Relaxed structures: HgZnSTe

In HgZnSTe, every Hg atom was replaced by Cu or Pb. Each began in the structure of HgZnSTe, and the atoms and the lattice relaxed within its symmetry.

HgZnSTe (R3m), unstable to distortion according to a learned potential, relaxed in LDA (VASP):
{"group": "R3m", "cell": {"a": 4.128, "c": 20.931}, "sites": [["Hg", "3a", 0, 0, 0.4877], ["S", "3a", 0, 0, 0.369], ["Te", "3a", 0, 0, 0.8846], ["Zn", "3a", 0, 0, 0.0087]]}

CuZnSTe (R3m), relaxed in r2SCAN (VASP):
{"group": "R3m", "cell": {"a": 3.857, "c": 20.563}, "sites": [["Cu", "3a", 0, 0, 0.4864], ["S", "3a", 0, 0, 0.3771], ["Te", "3a", 0, 0, 0.8779], ["Zn", "3a", 0, 0, 0.0086]]}

CuZnSTe (R3m), relaxed in PBEsol (Quantum ESPRESSO):
{"group": "R3m", "cell": {"a": 3.813, "c": 20.535}, "sites": [["Cu", "3a", 0, 0, 0.5148], ["S", "3a", 0, 0, 0.6225], ["Te", "3a", 0, 0, 0.1212], ["Zn", "3a", 0, 0, 0.9915]]}

PbZnSTe (R3m), unstable to distortion according to a learned potential, relaxed in r2SCAN (VASP):
{"group": "R3m", "cell": {"a": 4.016, "c": 26.48}, "sites": [["Pb", "3a", 0, 0, 0.4931], ["S", "3a", 0, 0, 0.3551], ["Te", "3a", 0, 0, 0.8955], ["Zn", "3a", 0, 0, 0.0063]]}

PbZnSTe (R3m), unstable to distortion according to a learned potential, relaxed in PBEsol (Quantum ESPRESSO):
{"group": "R3m", "cell": {"a": 3.977, "c": 25.652}, "sites": [["Pb", "3a", 0, 0, 0.5091], ["S", "3a", 0, 0, 0.6429], ["Te", "3a", 0, 0, 0.1041], ["Zn", "3a", 0, 0, 0.9939]]}

PbZnSTe (R3m), unstable to distortion according to a learned potential, relaxed in LDA (VASP):
{"group": "R3m", "cell": {"a": 3.942, "c": 25.295}, "sites": [["Pb", "3a", 0, 0, 0.5098], ["S", "3a", 0, 0, 0.6425], ["Te", "3a", 0, 0, 0.1037], ["Zn", "3a", 0, 0, 0.9941]]}

PbZnSTe (R3m), held on the lattice of HgZnSTe, relaxed in r2SCAN (VASP):
{"group": "R3m", "cell": {"a": 4.204, "c": 21.291}, "sites": [["Pb", "3a", 0, 0, 0.5135], ["S", "3a", 0, 0, 0.6488], ["Te", "3a", 0, 0, 0.1041], ["Zn", "3a", 0, 0, 0.9836]]}

PbZnSTe (R3m), held on the lattice of HgZnSTe, relaxed in PBEsol (Quantum ESPRESSO):
{"group": "R3m", "cell": {"a": 4.168, "c": 21.147}, "sites": [["Pb", "3a", 0, 0, 0.4857], ["S", "3a", 0, 0, 0.3488], ["Te", "3a", 0, 0, 0.8965], ["Zn", "3a", 0, 0, 0.019]]}
